Ta2Nb3Ag (Cmmm)

This crystal was modelled from Nb5Au (Cmmm) by replacing 40% of the Nb by Ta in an ordered pattern, then replacing Au by Ag.

How was it computed?
r2SCAN: meta-GGA DFT, gave the structure
HSE06: hybrid DFT, relaxed for itself
PBEsol: plane-wave DFT, relaxed for itself
MACE-MPA-0: machine-learned potential, relaxed for itself

Computing times, on virtual CPUs of a shared AMD EPYC server
Method | k-points | One run
r2SCAN | 9×9×11 | 66 s on 1 CPU
PBEsol | 9×9×11 | 46 s on 1 CPU
r2SCAN+rVV10 | 9×9×11 | 46 s on 1 CPU
HSE06 | 7×7×9 | 41 s on 6 CPUs
MACE-MPA-0 | n/a | under 1 s on 1 CPU
One run is the wall time to compute the 6-atom cell from scratch, at fixed geometry with those k-points, plus any analysis of its bands, orbitals and charges, which differs between methods.

HSE06 tends to make a metal's bands too wide and its moments too large, so a GGA is often nearer to measurement. The density of states is a broadened average over interpolated bands, and can be 20% or more from the value at the Fermi level itself.

What does the calculation predict?
Property | r2SCAN | HSE06 | PBEsol | MACE-MPA-0
Formation energy (eV/atom) | 0.154 | 0.169 | 0.127 | 0.139
Volume per atom (Å³) | 17.85 | 17.85 | 17.42 | 18.07
Bulk modulus (GPa) | 177 | 171 | 185 | 152
Density of states at E_F (states/eV per atom) | 1.01 | 0.84 | 1.01 | n/a
Shear modulus (GPa) | 51 | 54 | 58 | 33
Debye temperature from elasticity (K) | 269 | 277 | 286 | 218
Highest phonon at Γ (cm⁻¹) | n/a | n/a | 212 | 186

It has no band gap in r2SCAN, and the states at the Fermi level are mainly Nb d and Ta d. It has none in HSE06 either.

What is known of its stability?
At 0 K, PBEsol finds no imaginary vibration at the zone centre. In r2SCAN it is unstable against its elements.

Where are the atoms?
The crystal is orthorhombic, Cmmm (No. 65), with a = 4.677 Å, b = 13.564 Å, c = 3.377 Å. Its sites are Nb 2a (0, 0, 0), 4i (0, 0.3286, 0); Ta 4j (0, 0.1644, 1/2); Ag 2c (0, 1/2, 1/2).